Relaxed structures: SiO2

In SiO2, one Si atom in 8 (site 2 of 2) was replaced by B or Ga. All runs used one cell of 24 atoms, in which the atoms and the lattice relaxed.

B substituting for Si (site 2 of 2) in SiO2 (C2/c), 1 in 8, spin-polarized, relaxed in PBEsol (VASP):
24
Lattice="-3.4869 -0.0359 6.1658 7.0932 0.0404 0 3.5816 6.1769 -0.016" pbc="T T T"
O 8.901 5.641 0.112
Si 5.335 1.09 0.257
O 3.829 1.681 0.418
B 8.127 4.437 0.465
O 4.501 4.456 1.03
O 6.211 1.577 1.528
O 7.996 4.354 1.917
O 1.509 1.532 2.644
Si 4.341 4.433 2.648
Si -0.053 1.135 2.857
O 3.625 3.087 3.139
O 3.417 5.7 3.097
O 3.879 0.483 3.166
Si 7.368 5.036 3.239
O 5.804 4.599 3.327
Si 2.872 1.717 3.51
O -0.648 1.904 4.14
O 1.061 4.481 4.568
O 2.513 1.686 5.089
Si -1.03 1.855 5.724
Si 1.789 5.044 5.91
O -1.904 0.49 5.973
O 3.328 4.545 5.991
O 5.288 3.218 6.131

Ga substituting for Si (site 2 of 2) in SiO2 (C2/c), 1 in 8, spin-polarized, relaxed in PBEsol (VASP):
24
Lattice="-3.6848 0.0811 6.34 7.3598 -0.1075 -0.0768 3.587 6.2943 -0.0104" pbc="T T T"
Si 5.68 1.127 0.174
O 4.127 1.605 0.266
Ga 8.367 4.358 0.367
O 4.673 4.414 1.064
O 6.468 1.593 1.518
O 7.986 4.458 2.132
Si 4.343 4.506 2.65
Si -0.107 1.146 2.907
O 1.441 1.63 2.865
O 3.403 5.809 2.93
O 3.597 3.147 3.079
O 3.775 0.495 3.297
Si 7.28 5.157 3.386
O 5.722 4.683 3.49
Si 2.87 1.816 3.608
O -0.803 1.753 4.235
O 0.663 4.768 4.821
O 2.69 1.94 5.228
Si -1.002 1.792 5.849
O 3.114 4.593 5.765
Si 1.621 5.149 6.066
O -1.857 0.466 6.294
O -1.786 3.076 6.332
O 5.67 5.911 6.26
